Relaxed structures: InGaSe2

In InGaSe2, one Ga atom in 8 (site 2 of 2) was replaced by Al or Pb. All runs used one cell of 32 atoms, in which the atoms and the lattice relaxed.

Al substituting for Ga (site 2 of 2) in InGaSe2 (P3m1), 1 in 8, relaxed in PBE+D3(BJ) (VASP):
{"group": "P3m1", "cell": {"a": 7.788, "c": 16.296}, "sites": [["Al", "1a", 0, 0, 0.4087], ["Ga", "1c", "2/3", "1/3", 0.9154], ["Ga", "3d", 0.0021, 0.501, 0.4185], ["Ga", "3d", 0.1667, 0.3334, 0.9153], ["In", "1a", 0, 0, 0.5716], ["In", "1c", "2/3", "1/3", 0.0763], ["In", "3d", 0.1668, 0.3337, 0.0761], ["In", "3d", 0.5008, 0.0016, 0.5794], ["Se", "1a", 0, 0, 0.1598], ["Se", "1a", 0, 0, 0.8463], ["Se", "1b", "1/3", "2/3", 0.3476], ["Se", "1b", "1/3", "2/3", 0.6618], ["Se", "3d", 0.0001, 0.5, 0.1601], ["Se", "3d", 0.3287, 0.1644, 0.6612], ["Se", "3d", 0.3349, 0.1675, 0.3474], ["Se", "3d", 0.5001, 0.0001, 0.8461]]}

Pb substituting for Ga (site 2 of 2) in InGaSe2 (P3m1), 1 in 8, spin-polarized, relaxed in PBE+D3(BJ) (VASP):
{"group": "P3m1", "cell": {"a": 7.892, "c": 16.261}, "sites": [["Ga", "1c", "2/3", "1/3", 0.9148], ["Ga", "3d", 0.1666, 0.3333, 0.9148], ["Ga", "3d", 0.5028, 0.0055, 0.4132], ["In", "1a", 0, 0, 0.6055], ["In", "1c", "2/3", "1/3", 0.0767], ["In", "3d", 0.1661, 0.3323, 0.0762], ["In", "3d", 0.5011, 0.0022, 0.5755], ["Pb", "1a", 0, 0, 0.4197], ["Se", "1a", 0, 0, 0.1596], ["Se", "1a", 0, 0, 0.8467], ["Se", "1b", "1/3", "2/3", 0.3491], ["Se", "1b", "1/3", "2/3", 0.6564], ["Se", "3d", 0.0008, 0.5004, 0.8472], ["Se", "3d", 0.0012, 0.5006, 0.1583], ["Se", "3d", 0.3531, 0.1765, 0.6668], ["Se", "3d", 0.3591, 0.1795, 0.3385]]}
